Relaxed structures from a DFT study of interstitial Cl in AlAs (F-43m)

They can include metastable forms and reference structures, such as a clean host or a free molecule. Learned potentials proposed many of the starting structures, and made any amorphous part.

A periodic cell (Al27As27Cl, charge -1), relaxed in HSE06:
55
Lattice="-8.5181 0 8.5181 0 8.5181 8.5181 -8.5181 8.5181 0" pbc="T T T"
Al -0.015 0.019 0.012
Al -2.851 2.848 0.046
Al -5.704 5.699 0.056
Al -2.843 0.051 2.847
Al -8.491 5.7 2.844
Al -5.699 8.498 2.849
Al -0.045 2.844 2.851
Al -5.695 2.851 2.855
Al -2.852 5.694 2.854
As -4.274 4.273 4.277
As -7.117 7.119 4.283
As -9.946 9.947 4.285
Al -5.7 0.053 5.704
Al -8.502 2.851 5.697
Al -2.852 2.851 5.699
Al -5.696 5.696 5.699
Al -0.053 5.697 5.705
Al -8.536 8.524 5.718
Al -2.849 8.5 5.698
As -7.117 4.278 7.12
As -9.966 7.093 7.102
As -4.279 7.119 7.12
As -12.783 9.947 7.123
As -7.109 9.947 7.115
As -9.944 12.78 7.124
Al -5.695 2.849 8.503
Al -8.53 5.713 8.539
Al -2.843 5.698 8.496
Al -11.351 8.524 8.531
Al -5.713 8.523 8.543
Al -8.532 11.344 8.536
As -12.78 12.789 9.823
As -12.784 7.117 9.949
As -4.28 9.948 9.949
As -7.12 12.779 9.946
As -9.948 4.277 9.951
As -7.092 7.089 9.978
As -9.95 9.943 9.957
As -15.626 9.954 9.956
As -9.95 15.63 9.952
Al -8.525 8.522 11.357
Al -11.38 11.383 11.382
Al -14.172 14.178 11.413
As -9.948 7.116 12.788
As -12.792 9.821 12.789
As -7.119 9.948 12.788
As -15.762 12.79 12.802
Cl -12.783 12.778 12.791
As -9.82 12.795 12.782
As -12.79 15.769 12.794
Al -14.197 11.39 14.199
Al -11.405 14.188 14.182
As -9.958 9.958 15.625
As -15.63 15.629 15.631
As -12.801 12.795 15.765

A periodic cell (Al27As27Cl, charge +1), relaxed in DD-RSH-CAM:
55
Lattice="-8.5181 0 8.5181 0 8.5181 8.5181 -8.5181 8.5181 0" pbc="T T T"
Al -0.219 0.023 0.22
Al -2.778 0.304 2.78
Al -2.846 5.663 2.848
Al -5.692 2.85 2.877
Al -5.706 8.49 2.862
As -4.277 4.267 4.275
As -7.113 7.064 4.273
As -9.879 10.021 4.324
Al -11.173 5.558 5.616
Al -2.88 2.851 5.694
Al -5.707 5.647 5.707
Al -8.5 8.501 5.687
Al -2.86 8.49 5.705
Al -8.537 14.19 5.697
Al -6.107 0.276 6.107
As -7.118 4.216 7.12
As -9.934 7.083 7.075
As -4.273 7.064 7.111
As -12.769 9.915 7.134
As -7.085 9.944 7.085
As -9.934 12.738 7.103
Al -11.389 2.91 8.489
Al -8.52 5.665 8.523
Al -11.376 8.442 8.53
Al -5.686 8.501 8.499
Al -14.248 11.272 8.52
Al -8.524 11.307 8.523
Al -11.404 14.109 8.491
Al -5.691 14.185 8.539
As -9.94 4.264 9.945
As -7.073 7.084 9.936
As -9.923 9.854 9.922
As -4.32 10.018 9.878
As -12.761 12.601 9.858
As -7.105 12.738 9.932
As -12.806 7.075 9.965
As -15.674 9.922 9.998
As -10.092 15.473 10.092
Al -14.128 14.082 11.177
Al -11.345 11.247 11.346
Al -8.485 2.912 11.397
Al -8.528 8.444 11.377
Al -8.491 14.109 11.403
As -12.163 15.299 12.171
As -9.962 7.076 12.805
As -12.788 9.899 12.788
As -7.132 9.917 12.769
As -9.855 12.599 12.761
As -15.553 12.841 12.777
Cl -13.84 15.448 13.854
Al -8.516 11.273 14.249
Al -14.181 11.355 14.181
As -12.772 12.832 15.556
As -9.996 9.922 15.671
As -15.891 15.592 15.897

A periodic cell (Al27As27Cl, net moment 1 μB), relaxed in DD-RSH-CAM:
55
Lattice="-8.5181 0 8.5181 0 8.5181 8.5181 -8.5181 8.5181 0" pbc="T T T"
Al -0.19 0.008 0.19
Al -2.779 0.235 2.782
Al -5.707 8.498 2.848
Al -5.678 2.842 2.853
As -4.256 4.264 4.257
As -7.104 7.061 4.26
As -9.873 10.003 4.296
Al -8.429 2.698 5.742
Al -2.848 2.844 5.679
Al -5.69 5.652 5.691
Al -8.497 8.495 5.678
Al -2.849 8.498 5.706
Al -8.553 14.174 5.697
Al -6.297 0.463 6.298
As -7.097 4.24 7.102
As -9.931 7.078 7.073
As -4.26 7.061 7.104
As -12.715 9.912 7.077
As -7.088 9.939 7.089
As -9.941 12.735 7.105
Al -5.738 2.698 8.436
Al -8.502 5.667 8.505
Al -11.369 8.469 8.507
Al -5.676 8.495 8.497
Al -8.529 11.309 8.532
Al -11.41 14.102 8.51
Al -5.698 14.175 8.552
As -12.797 12.59 9.844
As -9.928 4.262 9.93
As -12.797 7.089 9.949
As -7.07 7.078 9.932
As -9.934 9.861 9.935
As -4.295 10.002 9.875
As -7.106 12.737 9.945
As -15.667 9.921 9.978
As -10.074 15.48 10.074
Al -14.137 14.073 11.196
Al -11.346 11.282 11.35
Al -11.352 5.671 11.351
Al -8.507 8.466 11.367
Al -16.992 11.416 11.383
Al -8.511 14.102 11.414
As -12.279 15.322 12.289
As -7.079 9.906 12.714
As -9.951 7.088 12.795
As -12.782 9.898 12.781
As -9.841 12.586 12.804
As -15.562 12.832 12.786
Cl -13.924 15.576 13.932
Al -11.192 14.067 14.147
Al -14.181 11.347 14.181
As -12.785 12.826 15.567
As -9.977 9.92 15.664
As -15.914 15.514 15.908
Al -11.378 11.414 16.995

A periodic cell (Al27As27Cl, charge -1), relaxed in DD-RSH-CAM:
55
Lattice="-8.5181 0 8.5181 0 8.5181 8.5181 -8.5181 8.5181 0" pbc="T T T"
Al -0.015 0.019 0.012
Al -2.851 2.848 0.046
Al -5.704 5.699 0.056
Al -2.843 0.051 2.847
Al -8.491 5.7 2.844
Al -5.699 8.498 2.849
Al -0.045 2.844 2.851
Al -5.695 2.851 2.855
Al -2.852 5.694 2.854
As -4.274 4.273 4.277
As -7.117 7.119 4.283
As -9.946 9.947 4.285
Al -5.7 0.053 5.704
Al -8.502 2.851 5.697
Al -2.852 2.851 5.699
Al -5.696 5.696 5.699
Al -0.053 5.697 5.705
Al -8.536 8.524 5.718
Al -2.849 8.5 5.698
As -7.117 4.278 7.12
As -9.966 7.093 7.102
As -4.279 7.119 7.12
As -12.783 9.947 7.123
As -7.109 9.947 7.115
As -9.944 12.78 7.124
Al -5.695 2.849 8.503
Al -8.53 5.713 8.539
Al -2.843 5.698 8.496
Al -11.351 8.524 8.531
Al -5.713 8.523 8.543
Al -8.532 11.344 8.536
As -12.78 12.789 9.823
As -12.784 7.117 9.949
As -4.28 9.948 9.949
As -7.12 12.779 9.946
As -9.948 4.277 9.951
As -7.092 7.089 9.978
As -9.95 9.943 9.957
As -15.626 9.954 9.956
As -9.95 15.63 9.952
Al -8.525 8.522 11.357
Al -11.38 11.383 11.382
Al -14.172 14.178 11.413
As -9.948 7.116 12.788
As -12.792 9.821 12.789
As -7.119 9.948 12.788
As -15.762 12.79 12.802
Cl -12.783 12.778 12.791
As -9.82 12.795 12.782
As -12.79 15.769 12.794
Al -14.197 11.39 14.199
Al -11.405 14.188 14.182
As -9.958 9.958 15.625
As -15.63 15.629 15.631
As -12.801 12.795 15.765

A periodic cell (Al27As27Cl, atomic moments summing to 0.3 μB), relaxed in r2SCAN:
55
Lattice="-8.5181 0 8.5181 0 8.5181 8.5181 -8.5181 8.5181 0" pbc="T T T"
Al -5.864 5.698 0.183
Al -2.869 5.657 2.849
Al -8.457 5.9 2.775
Al -11.357 8.52 2.852
As -4.268 4.221 4.26
As -7.043 7.158 4.287
As -9.935 9.941 4.257
Al -5.662 5.659 5.674
Al -14.106 8.378 5.744
Al -8.527 8.52 5.677
Al -11.369 11.331 5.689
Al -5.719 11.332 5.701
Al -8.53 14.175 5.706
Al -11.978 6.156 6.297
As -7.093 4.237 7.066
As -9.873 7.073 7.077
As -4.25 7.098 7.087
As -12.778 9.925 7.102
As -7.105 9.891 7.107
As -9.941 12.74 7.105
Al -11.425 8.374 8.43
Al -8.527 5.629 8.502
Al -5.691 8.468 8.531
Al -14.183 11.35 8.503
Al -8.573 11.261 8.509
Al -11.355 14.177 8.498
Al -2.864 11.336 8.554
As -9.962 9.746 9.84
As -9.956 4.248 9.947
As -7.095 7.019 9.934
As -15.607 9.943 9.929
As -4.268 9.895 9.947
As -12.747 12.755 9.93
As -9.971 15.678 9.879
As -12.829 7.084 9.984
As -7.221 12.645 10.057
Al -11.3 11.231 11.193
Al -8.509 8.44 11.348
Al -14.159 8.576 11.384
Al -5.674 11.262 11.412
Al -17.029 11.351 11.353
Al -14.184 14.145 11.365
As -9.436 12.474 12.278
As -12.763 15.588 12.709
As -9.945 7.058 12.781
As -7.002 9.745 12.802
As -12.729 9.992 12.784
As -15.627 12.767 12.796
Cl -11.098 12.746 13.931
Al -8.357 11.228 14.141
Al -11.343 8.51 14.18
As -9.946 9.986 15.57
As -15.662 15.601 15.661
As -13.078 12.68 15.908
Al -8.54 8.574 16.998
